Relaxed structures: YPtSb

One point defect at a time was put into YPtSb: Sb-on-Y antisite; Sb vacancy; Pt vacancy. The perfect cell has 24 atoms. Its lattice was held, and the atoms relaxed.

A neutral Sb-on-Y antisite in YPtSb (F-43m), 24-atom cell, relaxed in PBEsol:
{"group": "F-43m", "cell": {"a": 13.06}, "sites": [["Pt", "16e", 0.1245, 0.1245, 0.1245], ["Pt", "16e", 0.126, 0.126, 0.626], ["Sb", "4a", 0, 0, 0], ["Sb", "4b", 0, 0, 0.5], ["Sb", "4d", 0.25, 0.25, 0.75], ["Sb", "24g", 0.0033, 0.25, 0.25], ["Y", "4c", 0.25, 0.25, 0.25], ["Y", "24f", 0, 0, 0.2497]]}

A neutral Sb vacancy in YPtSb (F-43m), 24-atom cell, relaxed in PBEsol:
{"group": "F-43m", "cell": {"a": 13.06}, "sites": [["Pt", "16e", 0.1244, 0.1244, 0.6244], ["Pt", "16e", 0.1304, 0.1304, 0.1304], ["Sb", "4b", 0, 0, 0.5], ["Sb", "24g", 0.0026, 0.25, 0.75], ["Y", "4c", 0.25, 0.25, 0.25], ["Y", "4d", 0.25, 0.25, 0.75], ["Y", "24f", 0, 0, 0.2463]]}

A neutral Pt vacancy in YPtSb (F-43m), 24-atom cell, relaxed in PBEsol:
{"group": "F-43m", "cell": {"a": 13.06}, "sites": [["Pt", "4c", 0.25, 0.25, 0.25], ["Pt", "24f", 0, 0, 0.2456], ["Sb", "16e", 0.1233, 0.1233, 0.6233], ["Sb", "16e", 0.1238, 0.1238, 0.1238], ["Y", "16e", 0.1252, 0.1252, 0.3748], ["Y", "16e", 0.1325, 0.1325, 0.8675]]}
